Orthorhombic Zr3Co2Ge3 from first principles

The starting structure is that of Sc3Co2Si3 (Cmcm), with Sc replaced by Zr, and Si replaced by Ge.

Method
VASP relaxed the atoms and the lattice in PBE, with PBE PAW potentials (Co, Ge_d, Zr_sv), a 520 eV cutoff, Gaussian smearing of 0.1 eV and 7×7×2 k-points along the computed cell's own vectors. The spins are collinear and spin–orbit coupling is left out, so no moment has an orbital part. An atom's moment is the part within a sphere round it, so the atoms' moments needn't add up to the cell's. In a test, a search of spin orders like the one below ended with antiparallel spins for three in four known antiferromagnets, and with parallel ones for seven in eight ferromagnets.

Computing times, on virtual CPUs of a shared server
Method | k-points | Work | Runs | Total CPU time
PBE (VASP) | 7×7×2 | 1 cell of 16 atoms, relaxed | 5 | 5.7 h
A total includes any relaxation, mostly from another method's geometry, and further runs for band edges, spin states, other properties or references, whose cells and meshes can differ.

The PBE formation energy is against the pure elements, each relaxed by the same method, and has no fitted corrections. In a test on known compounds, such values lay typically 0.05 eV per atom from measured enthalpies, and over 0.18 in one case of ten. It doesn't show whether the crystal is stable against other compounds.

Results
Property | Method and value
Net spin moment of the 16-atom cell | PBE gives 1.43 μB
Formation energy | PBE gives −0.714 eV/atom
Volume | PBE gives 16.53 Å³ per atom

In PBE the state given has parallel spins, and no gap or one of under 0.1 eV. Its spins started with sizes of 2.5 μB on Co. The crystal was first relaxed from a start with parallel spins, and two other patterns of signs were then tried at that geometry. The first state is the one given. The nearest other had no atom with a moment of 0.1 μB or more, with a net moment of 0.00 μB for this cell, and lay 4 meV per atom of Co above it. So small a difference leaves the true order open. The relaxation kept the symmetry of the atoms and their starting spins. Any distortions of under 0.02 Å were then averaged out.

Structure
The crystal is orthorhombic, Cmcm (No. 63), with a = 3.921 Å, b = 10.199 Å, c = 13.228 Å. These and the sites are of the conventional cell, and the computed one has 16 atoms.

Element | Site | Position | Spin moment in PBE (μB)
Co | 8f | 0, 0.2759, 0.0866 | 0.29
Ge | 4c | 0, 0.1571, 1/4 | 0.00
Ge | 8f | 0, 0.1131, 0.5445 | 0.00
Zr | 4c | 0, 0.1399, 3/4 | 0.04
Zr | 8f | 0, 0.5763, 0.1141 | 0.02